Relaxed structures: Zr6IrBiSb

The Bi and Sb atoms of Zr6IrBiSb were arranged in different patterns on the sites that they share. All patterns used one cell of 18 atoms with 4 of these sites, and the atoms and the lattice relaxed.

Zr6IrBiSb (P-62m), relaxed in PBEsol (VASP):
{"group": "P-62m", "cell": {"a": 7.858, "c": 7.271}, "sites": [["Bi", "2c", "1/3", "2/3", 0], ["Ir", "2e", 0, 0, 0.2544], ["Sb", "2d", "1/3", "2/3", 0.5], ["Zr", "3f", 0, 0.2451, 0], ["Zr", "3g", 0, 0.2522, 0.5], ["Zr", "6i", 0, 0.599, 0.2565]]}

Zr6IrBiSb (P-62c), relaxed in PBEsol (VASP):
{"group": "P-62c", "cell": {"a": 7.862, "c": 7.261}, "sites": [["Bi", "2c", "1/3", "2/3", 0.25], ["Ir", "2a", 0, 0, 0], ["Sb", "2d", "1/3", "2/3", 0.75], ["Zr", "6g", 0, 0.4012, 0], ["Zr", "6h", 0.003, 0.7527, 0.75]]}
